Trigonal HgMg3SeTe3 from first principles

HgMg3SeTe3 was modelled from HgZn3SeTe3 (P3m1; itself made from ZnTe by substitution) by replacing Zn by Mg.

Structure relaxed by r2SCAN in a DFT program. Relaxed separately: the hybrid HSE06, PBEsol and the machine-learned potential PET-OMat-S.

Computing times, on virtual CPUs of a shared AMD EPYC server
Method | k-points | One run
r2SCAN | 9×9×3 | 1.7 min on 1 CPU
PBEsol | 9×9×3 | 60 s on 1 CPU
r2SCAN (second run) | 9×9×3 | 80 s on 1 CPU
HSE06 | 4×4×1 | 86 s on 1 CPU
PET-OMat-S | n/a | under 1 s on 1 CPU
One run is the wall time to compute the 8-atom cell from scratch, at fixed geometry with those k-points, plus any analysis of its bands, orbitals and charges, which differs between methods. Semilocal runs correct the energies, forces and stresses of HSE06 for a coarse k-mesh, and a single run's time leaves them out.

Spin-orbit coupling is left out of the properties listed below, though the crystal holds Hg and Te. The HSE06 k-mesh is coarse, which can put its gap about 0.05 eV off.

Band gap (eV): r2SCAN gives 1.05, HSE06 gives 1.40, PBEsol gives 0.62
Formation energy (eV/atom): r2SCAN gives −0.919, HSE06 gives −0.920, PBEsol gives −0.730, PET-OMat-S gives −0.768
Volume per atom (Å³): r2SCAN gives 32.27, HSE06 gives 32.24, PBEsol gives 31.77, PET-OMat-S gives 33.11
Bulk modulus (GPa): PET-OMat-S gives 36
Harmonic-mean electron mass (m_e): r2SCAN gives 0.128, HSE06 gives 0.133
Harmonic-mean hole mass (m_e): r2SCAN gives 0.27, HSE06 gives 0.28
Highest TO phonon at Γ (cm⁻¹): r2SCAN gives 298, PBEsol gives 294, PET-OMat-S gives 287

In r2SCAN the gap is direct; the valence edge is mainly Te p.

At 0 K, r2SCAN finds no imaginary vibration at the zone centre.

The crystal is trigonal (P3m1). Its primitive cell in extended XYZ format, in Å:
8
Lattice="4.5137 0 0 -2.2568 3.909 0 0 0 14.633" pbc="T T T"
Mg 0 2.606 14.411
Mg 2.257 1.303 3.535
Mg 2.257 1.303 11.196
Se 2.257 1.303 13.771
Te 0 2.606 2.588
Te 2.257 1.303 6.351
Te 0 2.606 10.247
Hg 0 2.606 7.407

Hg has 4 Te at 2.81 to 2.84 Å.